Relaxed structures: ZrTiGe

Hydrostatic pressure was applied to ZrTiGe. The atoms and the lattice relaxed at each pressure.

ZrTiGe (P-62m), relaxed in vdW-DF2 (VASP):
{"group": "P-62m", "cell": {"a": 7.468, "c": 3.714}, "sites": [["Ge", "1a", 0, 0, 0], ["Ge", "2d", "1/3", "2/3", 0.5], ["Ti", "3f", 0, 0.401, 0], ["Zr", "3g", 0, 0.7337, 0.5]]}

ZrTiGe (P-62m), at 5 GPa, relaxed in r2SCAN (VASP):
{"group": "P-62m", "cell": {"a": 7.234, "c": 3.575}, "sites": [["Ge", "1a", 0, 0, 0], ["Ge", "2d", "1/3", "2/3", 0.5], ["Ti", "3f", 0, 0.4013, 0], ["Zr", "3g", 0, 0.7339, 0.5]]}

ZrTiGe (P-62m), at 5 GPa, relaxed in PBEsol (Quantum ESPRESSO):
{"group": "P-62m", "cell": {"a": 7.189, "c": 3.522}, "sites": [["Ge", "1a", 0, 0, 0], ["Ge", "2d", "1/3", "2/3", 0.5], ["Ti", "3f", 0, 0.4007, 0], ["Zr", "3g", 0, 0.7328, 0.5]]}

ZrTiGe (P-62m), at 5 GPa, relaxed in vdW-DF2 (VASP):
{"group": "P-62m", "cell": {"a": 7.377, "c": 3.641}, "sites": [["Ge", "1a", 0, 0, 0], ["Ge", "2d", "1/3", "2/3", 0.5], ["Ti", "3f", 0, 0.4008, 0], ["Zr", "3g", 0, 0.7327, 0.5]]}

ZrTiGe (P-62m), at 10 GPa, relaxed in r2SCAN (VASP):
{"group": "P-62m", "cell": {"a": 7.169, "c": 3.524}, "sites": [["Ge", "1a", 0, 0, 0], ["Ge", "2d", "1/3", "2/3", 0.5], ["Ti", "3f", 0, 0.4012, 0], ["Zr", "3g", 0, 0.733, 0.5]]}

ZrTiGe (P-62m), at 10 GPa, relaxed in PBEsol (Quantum ESPRESSO):
{"group": "P-62m", "cell": {"a": 7.127, "c": 3.472}, "sites": [["Ge", "1a", 0, 0, 0], ["Ge", "2d", "1/3", "2/3", 0.5], ["Ti", "3f", 0, 0.4004, 0], ["Zr", "3g", 0, 0.7319, 0.5]]}

ZrTiGe (P-62m), at 10 GPa, relaxed in vdW-DF2 (VASP):
{"group": "P-62m", "cell": {"a": 7.302, "c": 3.581}, "sites": [["Ge", "1a", 0, 0, 0], ["Ge", "2d", "1/3", "2/3", 0.5], ["Ti", "3f", 0, 0.4005, 0], ["Zr", "3g", 0, 0.7318, 0.5]]}

ZrTiGe (P-62m), at 15 GPa, relaxed in r2SCAN (VASP):
{"group": "P-62m", "cell": {"a": 7.112, "c": 3.479}, "sites": [["Ge", "1a", 0, 0, 0], ["Ge", "2d", "1/3", "2/3", 0.5], ["Ti", "3f", 0, 0.4009, 0], ["Zr", "3g", 0, 0.7323, 0.5]]}

ZrTiGe (P-62m), at 15 GPa, relaxed in PBEsol (Quantum ESPRESSO):
{"group": "P-62m", "cell": {"a": 7.071, "c": 3.427}, "sites": [["Ge", "1a", 0, 0, 0], ["Ge", "2d", "1/3", "2/3", 0.5], ["Ti", "3f", 0, 0.4002, 0], ["Zr", "3g", 0, 0.7312, 0.5]]}

ZrTiGe (P-62m), at 15 GPa, relaxed in vdW-DF2 (VASP):
{"group": "P-62m", "cell": {"a": 7.235, "c": 3.529}, "sites": [["Ge", "1a", 0, 0, 0], ["Ge", "2d", "1/3", "2/3", 0.5], ["Ti", "3f", 0, 0.4004, 0], ["Zr", "3g", 0, 0.7311, 0.5]]}
